Relaxed structures: TiMoFe2

Films of TiMoFe2 with (110) faces were cut to different thicknesses. Each has the bulk's composition, and bare surfaces. The in-plane lattice was held at the bulk's, and all atoms relaxed.

The (110) surface of TiMoFe2 (P4/mmm), 4.2 Å film, spin-polarized, relaxed in PBE (GPAW):
8
Lattice="6.0926 0 0 0 4.1795 0 0 0 15.0845" pbc="T T F"
Mo 0 0 6.47
Ti 3.046 0 6.463
Fe 1.44 2.09 6.725
Fe 4.652 2.09 6.725
Fe 1.44 0 8.36
Fe 4.652 0 8.36
Mo 0 2.09 8.615
Ti 3.046 2.09 8.621

The (110) surface of TiMoFe2 (P4/mmm), 6.3 Å film, spin-polarized, relaxed in PBE (GPAW):
12
Lattice="6.0926 0 0 0 4.1795 0 0 0 17.1691" pbc="T T F"
Ti 3.046 0 6.39
Mo 0 0 6.463
Fe 1.473 2.09 6.673
Fe 4.619 2.09 6.673
Fe 1.439 0 8.585
Fe 4.653 0 8.585
Mo 0 2.09 8.585
Ti 3.046 2.09 8.585
Fe 1.473 2.09 10.496
Fe 4.619 2.09 10.496
Mo 0 0 10.706
Ti 3.046 0 10.779

The (110) surface of TiMoFe2 (P4/mmm), 8.3 Å film, spin-polarized, relaxed in PBE (GPAW):
16
Lattice="6.0926 0 0 0 4.1795 0 0 0 19.2536" pbc="T T F"
Ti 3.046 0 6.374
Mo 0 0 6.618
Fe 1.462 2.09 6.641
Fe 4.631 2.09 6.641
Fe 1.603 0 8.54
Fe 4.489 0 8.54
Ti 3.046 2.09 8.545
Mo 0 2.09 8.665
Mo 0 0 10.589
Ti 3.046 0 10.709
Fe 1.603 2.09 10.713
Fe 4.489 2.09 10.713
Fe 1.462 0 12.612
Fe 4.631 0 12.612
Mo 0 2.09 12.635
Ti 3.046 2.09 12.88
